Computed properties of Zr2Pt2Te3Se5 (Pm)

Zr2Pt2Te3Se5 was derived from Ti2Pt2S3Se5 (Pm; itself made from PtSe2 by substitution) by replacing Ti by Zr, then replacing S by Te.

Method
Structure relaxed by r2SCAN+rVV10 in the program VASP. Also run on that structure: the hybrid HSE06 (VASP). Relaxed separately: rev-vdW-DF2 (VASP).

Computing times, on virtual CPUs of a shared Intel Xeon server
Method | k-points | One run
r2SCAN+rVV10 (VASP) | 5×8×3 | 3.4 min on 8 CPUs
rev-vdW-DF2 (VASP) | 5×8×3 | 2.5 min on 4 CPUs
MS0 (VASP) | 5×8×3 | 8.9 min on 2 CPUs
rSCAN (VASP) | 5×8×3 | 7.4 min on 2 CPUs
HSE06 (VASP) | 6×8×4 | 67 min on 16 CPUs
One run is the wall time to compute the 12-atom cell from scratch, at fixed geometry with those k-points, plus any analysis of its bands, orbitals and charges, which differs between methods. HSE06 (VASP) takes its exact exchange from every second k-point along each axis.

HSE06 tends to make a metal's bands too wide and its moments too large, so a GGA is often nearer to measurement. The density of states is a broadened average over interpolated bands, and can be 20% or more from the value at the Fermi level itself.

Structure
The crystal is monoclinic (Pm). Its primitive cell in fractional coordinates:
a, b, c = 6.669, 3.853, 11.978 Å; α, β, γ = 90°, 90.09°, 90°
Te 0.6686 0 0.1418
Te 0.8358 0.5 0.3948
Te 0.3289 0 0.3926
Zr 0.0061 0 0.9867
Zr 0.496 0.5 0.9862
Se 0.6638 0 0.6185
Se 0.8315 0.5 0.8611
Se 0.1686 0.5 0.6199
Se 0.3355 0 0.8583
Se 0.1667 0.5 0.1176
Pt 0.9995 0 0.513
Pt 0.499 0.5 0.5093

Properties
Property | Method and value
Formation energy (eV/atom) | r2SCAN+rVV10 gives −0.922, rev-vdW-DF2 gives −0.788
Volume per atom (Å³) | r2SCAN+rVV10 gives 25.64, rev-vdW-DF2 gives 25.04
Density of states within 0.4 eV of E_F (states/eV per atom) | r2SCAN+rVV10 gives 0.18, HSE06 gives 0.10, rev-vdW-DF2 gives 0.26

It has no band gap in r2SCAN+rVV10, and the states at the Fermi level are mainly Zr d and Se p. It has none in HSE06 either.